Relaxed structures: Ta5VCo10

Biaxial strain was applied to Ta5VCo10 in the (001) plane. Positive strain is tensile. Indices refer to the conventional cell of the ordered crystal (Immm). The atoms and the rest of the lattice relaxed, so that the only stress is the imposed one.

Ta5VCo10 (Immm), -1.5% biaxial strain in the (001) plane, spin-polarized, relaxed in PBEsol:
{"group": "Immm", "cell": {"a": 6.626, "b": 7.571, "c": 7.823}, "sites": [["Co", "2b", 0, 0.5, 0.5], ["Co", "2c", 0, 0, 0.5], ["Co", "8m", 0.2457, 0, 0.2545], ["Co", "8n", 0.2175, 0.2594, 0], ["Ta", "2a", 0, 0, 0], ["Ta", "8l", 0, 0.2572, 0.288], ["V", "2d", 0, 0.5, 0]]}

Ta5VCo10 (Immm), -1.5% biaxial strain in the (001) plane, spin-polarized, relaxed in r2SCAN (doubtful):
{"group": "Immm", "cell": {"a": 6.308, "b": 7.923, "c": 8.174}, "sites": [["Co", "2b", 0, 0.5, 0.5], ["Co", "2d", 0, 0.5, 0], ["Co", "8m", 0.206, 0, 0.2584], ["Co", "8n", 0.2436, 0.2451, 0.5], ["Ta", "2a", 0, 0, 0], ["Ta", "8l", 0, 0.2894, 0.2494], ["V", "2c", 0, 0, 0.5]]}

Ta5VCo10 (Immm), +1.5% biaxial strain in the (001) plane, spin-polarized, relaxed in PBEsol:
{"group": "Immm", "cell": {"a": 6.828, "b": 7.573, "c": 7.802}, "sites": [["Co", "2b", 0, 0.5, 0.5], ["Co", "2d", 0, 0.5, 0], ["Co", "8m", 0.219, 0, 0.2579], ["Co", "8n", 0.2467, 0.2556, 0], ["Ta", "2a", 0, 0, 0], ["Ta", "8l", 0, 0.2874, 0.2575], ["V", "2c", 0, 0, 0.5]]}

Ta5VCo10 (Immm), +1.5% biaxial strain in the (001) plane, spin-polarized, relaxed in r2SCAN (doubtful):
{"group": "Immm", "cell": {"a": 6.5, "b": 7.716, "c": 8.423}, "sites": [["Co", "2b", 0, 0.5, 0.5], ["Co", "2d", 0, 0.5, 0], ["Co", "8m", 0.2044, 0, 0.257], ["Co", "8n", 0.2435, 0.2452, 0.5], ["Ta", "2a", 0, 0, 0], ["Ta", "8l", 0, 0.289, 0.2499], ["V", "2c", 0, 0, 0.5]]}

Ta5VCo10 (Immm), +3% biaxial strain in the (001) plane, spin-polarized, relaxed in PBEsol:
{"group": "Immm", "cell": {"a": 6.929, "b": 7.447, "c": 7.917}, "sites": [["Co", "2b", 0, 0.5, 0.5], ["Co", "2d", 0, 0.5, 0], ["Co", "8m", 0.2207, 0, 0.2569], ["Co", "8n", 0.2465, 0.256, 0], ["Ta", "2a", 0, 0, 0], ["Ta", "8l", 0, 0.2863, 0.2583], ["V", "2c", 0, 0, 0.5]]}

Ta5VCo10 (Immm), +3% biaxial strain in the (001) plane, spin-polarized, relaxed in r2SCAN (doubtful):
{"group": "Immm", "cell": {"a": 6.596, "b": 7.615, "c": 8.547}, "sites": [["Co", "2b", 0, 0.5, 0.5], ["Co", "2d", 0, 0.5, 0], ["Co", "8m", 0.2035, 0, 0.2565], ["Co", "8n", 0.2437, 0.2453, 0.5], ["Ta", "2a", 0, 0, 0], ["Ta", "8l", 0, 0.2889, 0.2503], ["V", "2c", 0, 0, 0.5]]}

Ta5VCo10 (Immm), +3% biaxial strain in the (001) plane, other dimensions held, spin-polarized, relaxed in PBEsol:
{"group": "Immm", "cell": {"a": 6.929, "b": 7.697, "c": 7.917}, "sites": [["Co", "2b", 0, 0.5, 0.5], ["Co", "2d", 0, 0.5, 0], ["Co", "8m", 0.2178, 0, 0.2578], ["Co", "8n", 0.2446, 0.2558, 0], ["Ta", "2a", 0, 0, 0], ["Ta", "8l", 0, 0.2881, 0.2588], ["V", "2c", 0, 0, 0.5]]}

Ta5VCo10 (Immm), +3% biaxial strain in the (001) plane, other dimensions held, spin-polarized, relaxed in r2SCAN (doubtful):
{"group": "Immm", "cell": {"a": 6.596, "b": 7.82, "c": 8.547}, "sites": [["Co", "2b", 0, 0.5, 0.5], ["Co", "2d", 0, 0.5, 0], ["Co", "8m", 0.2036, 0, 0.2567], ["Co", "8n", 0.2436, 0.2455, 0.5], ["Ta", "2a", 0, 0, 0], ["Ta", "8l", 0, 0.289, 0.2498], ["V", "2c", 0, 0, 0.5]]}
